Magnetic moments of Y3Rh2Ni2Ge4 (Immm)

The starting structure is that of Ce3Rh4Si4 (Immm), with the Rh on one of its sites replaced by Ni, Si replaced by Ge, and Ce replaced by Y.

VASP relaxed the atoms and the lattice in PBE, with PBE PAW potentials (Ni_pv, Ge_d, Y_sv, Rh_pv), a 520 eV cutoff, Gaussian smearing of 0.1 eV and 7×7×7 k-points along the computed cell's own vectors. The spins are collinear and spin–orbit coupling is left out, so no moment has an orbital part. An atom's moment is the part within a sphere round it, so the atoms' moments needn't add up to the cell's.

Computing times, on virtual CPUs of a shared server
Method | k-points | Work | Runs | Total CPU time
PBE (VASP) | 7×7×7 | 1 cell of 11 atoms, relaxed | 8 | 9.8 h
A total includes any relaxation, mostly from another method's geometry, and further runs for band edges, spin states, other properties or references, whose cells and meshes can differ.

A machine-learned potential finds that the relaxed structure, once disturbed, distorts and gains about 6 meV per atom or more. The PBE formation energy is against the pure elements, each relaxed by the same method, and has no fitted corrections. In a test on known compounds, such values lay typically 0.05 eV per atom from measured enthalpies, and over 0.18 in one case of ten. It doesn't show whether the crystal is stable against other compounds.

The crystal is orthorhombic, Immm (No. 71), with a = 3.939 Å, b = 4.156 Å, c = 24.761 Å. These and the sites are of the conventional cell, and the computed one has 11 atoms.

Element | Site | Position | Spin moment in PBE (μB)
Ni | 4j | 1/2, 0, 0.2488 | 0.00
Ge | 4i | 0, 0, 0.3009 | 0.00
Ge | 4j | 1/2, 0, 0.0499 | 0.00
Y | 2d | 0, 1/2, 0 | 0.00
Y | 4i | 0, 0, 0.1490 | 0.00
Rh | 4i | 0, 0, 0.4003 | 0.00

Property | Method and value
Net spin moment of the 11-atom cell | PBE gives 0.00 μB
Formation energy | PBE gives −0.790 eV/atom
Volume | PBE gives 18.42 Å³ per atom

In PBE the state given has no atom with a moment of 0.1 μB or more, and no gap or one of under 0.1 eV. Its spins started with sizes of 1.5 μB on Ni. The crystal was first relaxed from a start with parallel spins, and two other patterns of signs were then tried at that geometry. Both ended with much the same moments as the first. An order that wasn't tried may lie lower. The relaxation kept the symmetry of the atoms and their starting spins. Any distortions of under 0.02 Å were then averaged out.